Eu2ReTc3 (P63/mmc)

The starting structure is that of LuRe2 (P63/mmc), with Lu replaced by Eu, and the Re on one of its sites replaced by Tc.

Method
VASP relaxed the atoms and the lattice in PBE+U, with PBE PAW potentials (Tc_pv, Eu, Re), a 520 eV cutoff, Gaussian smearing of 0.1 eV, U = 6 eV on Eu f and 6×6×3 k-points along the computed cell's own vectors. The spins are collinear and spin–orbit coupling is left out, so no moment has an orbital part. An atom's moment is the part within a sphere round it, so the atoms' moments needn't add up to the cell's. In a test, a search of spin orders like the one below ended with antiparallel spins for three in four known antiferromagnets, and with parallel ones for seven in eight ferromagnets.

Computing times, on virtual CPUs of a shared Intel Xeon server
Method | k-points | Work | Runs | Total CPU time
PBE+U (VASP) | 6×6×3 | 1 cell of 12 atoms, relaxed | 6 | 62 h
A total includes any relaxation, mostly from another method's geometry, and further runs for band edges, spin states, other properties or references, whose cells and meshes can differ.

The PBE+U formation energy is against the pure elements, each relaxed by the same method, and has no fitted corrections. In a test on known compounds, such values lay typically 0.05 eV per atom from measured enthalpies, and over 0.18 in one case of ten.

Structure
The crystal is hexagonal (P63/mmc). Its 12-atom cell in JSON:
{"lattice_angstrom": [[5.5631, 0.0, 0.0], [-2.7815, 4.8178, 0.0], [0.0, 0.0, 8.6229]], "species": ["Tc", "Tc", "Tc", "Tc", "Tc", "Tc", "Eu", "Eu", "Eu", "Eu", "Re", "Re"], "fractional": [[0.8302, 0.1698, 0.25], [0.8302, 0.6604, 0.25], [0.3396, 0.1698, 0.25], [0.1698, 0.8302, 0.75], [0.1698, 0.3396, 0.75], [0.6604, 0.8302, 0.75], [0.3333, 0.6667, 0.4371], [0.6667, 0.3333, 0.5629], [0.6667, 0.3333, 0.9371], [0.3333, 0.6667, 0.0629], [0.0, 0.0, 0.5], [0.0, 0.0, 0.0]]}

Spin moments in μB, in the same order of atoms:
PBE+U: −0.07 −0.07 −0.07 −0.07 −0.07 −0.07 6.65 6.65 6.65 6.65 −0.03 −0.03

Results
Net spin moment of the 12-atom cell: PBE+U gives 27.76 μB
Formation energy: PBE+U gives 0.391 eV/atom
Volume: PBE+U gives 19.26 Å³ per atom

In PBE+U the state given has parallel spins, and no gap or one of under 0.1 eV. Its spins started with sizes of 7 μB on Eu. The crystal was first relaxed from a start with parallel spins, and one other pattern of signs was then tried at that geometry. The first state is the one given. The other had antiparallel spins that cancel, and lay 9 meV per atom of Eu above it. So small a difference leaves the true order open. The relaxation kept the symmetry of the atoms and their starting spins. Any distortions of under 0.02 Å were then averaged out.

As the formation energy is positive, the crystal is unstable against its elements in this method.